Relaxed structures: Co2B

In Co2B, one Co atom in 16 was replaced by Ti, Mo or Ir. All runs used one cell of 24 atoms, in which the atoms and the lattice relaxed.

Ti substituting for Co in Co2B (I4/mcm), 1 in 16, spin-polarized, relaxed in PBEsol:
{"group": "Imm2", "cell": {"a": 7.042, "b": 8.404, "c": 6.943}, "sites": [["B", "8e", 0.2379, 0.3563, 0.2472], ["B", "8e", 0.2496, 0.3732, 0.7479], ["Co", "2a", 0, 0, 0.1753], ["Co", "2b", 0, 0.5, 0.1684], ["Co", "2b", 0, 0.5, 0.8301], ["Co", "4c", 0.1692, 0.5, 0.4948], ["Co", "4c", 0.1701, 0, 0.5087], ["Co", "4d", 0, 0.2475, 0.3376], ["Co", "4d", 0, 0.2477, 0.6665], ["Co", "8e", 0.1649, 0.251, 0.9969], ["Ti", "2a", 0, 0, 0.8432]]}

Mo substituting for Co in Co2B (I4/mcm), 1 in 16, spin-polarized, relaxed in PBEsol:
{"group": "Imm2", "cell": {"a": 7.041, "b": 8.432, "c": 6.963}, "sites": [["B", "8e", 0.239, 0.3568, 0.2469], ["B", "8e", 0.2493, 0.3725, 0.7494], ["Co", "2a", 0, 0, 0.1765], ["Co", "2b", 0, 0.5, 0.1692], ["Co", "2b", 0, 0.5, 0.8307], ["Co", "4c", 0.169, 0.5, 0.4981], ["Co", "4c", 0.171, 0, 0.507], ["Co", "4d", 0, 0.2478, 0.3364], ["Co", "4d", 0, 0.2517, 0.6645], ["Co", "8e", 0.1647, 0.2508, 0.9968], ["Mo", "2a", 0, 0, 0.8394]]}

Ir substituting for Co in Co2B (I4/mcm), 1 in 16, spin-polarized, relaxed in PBEsol:
{"group": "Imm2", "cell": {"a": 6.97, "b": 8.47, "c": 6.991}, "sites": [["B", "8e", 0.2451, 0.3623, 0.2474], ["B", "8e", 0.2499, 0.3699, 0.7511], ["Co", "2a", 0, 0, 0.1769], ["Co", "2b", 0, 0.5, 0.17], ["Co", "2b", 0, 0.5, 0.8332], ["Co", "4c", 0.1673, 0.5, 0.5032], ["Co", "4c", 0.1722, 0, 0.4965], ["Co", "4d", 0, 0.2496, 0.3353], ["Co", "4d", 0, 0.2574, 0.6626], ["Co", "8e", 0.1659, 0.2503, 0.0005], ["Ir", "2a", 0, 0, 0.8292]]}
